Trigonal ZrV2SnSe8 from first principles

The starting structure is that of SnSe2 (P-3m1), with 1/2 of the Sn replaced by V and 1/4 of the Sn replaced by Zr in one ordered arrangement.

How was it computed?
rev-vdW-DF2: plane-wave DFT (VASP), gave the structure
r2SCAN+D3(BJ): meta-GGA DFT (VASP), relaxed for itself

Computing times, on virtual CPUs of a shared Intel Xeon server
Method | k-points | One run
rev-vdW-DF2 (VASP) | 10×10×1 | 3.8 min on 12 CPUs
r2SCAN+D3(BJ) (VASP) | 10×10×1 | 3.9 min on 16 CPUs
One run is the wall time to compute the 12-atom cell from scratch, at fixed geometry with those k-points, plus any analysis of its bands, orbitals and charges, which differs between methods.

A machine-learned potential finds that this structure, once disturbed, distorts and gains at least 10 meV per atom. The density of states is a broadened average over interpolated bands, and can be 20% or more from the value at the Fermi level itself. The spins were started parallel.

Where are the atoms?
data_ZrV2SnSe8
_symmetry_space_group_name_H-M 'P-3m1'
_symmetry_Int_Tables_number 164
_cell_length_a 3.639
_cell_length_b 3.639
_cell_length_c 23.811
_cell_angle_alpha 90
_cell_angle_beta 90
_cell_angle_gamma 120
loop_
_atom_site_label
_atom_site_fract_x
_atom_site_fract_y
_atom_site_fract_z
V1 0 0 0.2511
Se1 0.3333 0.6667 0.0703
Se2 0.6667 0.3333 0.1907
Se3 0.6667 0.3333 0.4305
Se4 0.3333 0.6667 0.3116
Zr1 0 0 0.5
Sn1 0 0 0

What does the calculation predict?
Formation energy (eV/atom): rev-vdW-DF2 gives −0.711, r2SCAN+D3(BJ) gives −0.860
Spin moment per atom (μB): rev-vdW-DF2 gives 0.18, r2SCAN+D3(BJ) gives 0.18
Volume per atom (Å³): rev-vdW-DF2 gives 22.76, r2SCAN+D3(BJ) gives 23.05
Density of states within 0.4 eV of E_F (states/eV per atom): rev-vdW-DF2 gives 0.53, r2SCAN+D3(BJ) gives 0.43

It has no band gap in rev-vdW-DF2, and the states at the Fermi level are mainly V d and Se p. r2SCAN-L in the program VASP has no result, as it failed a test of convergence.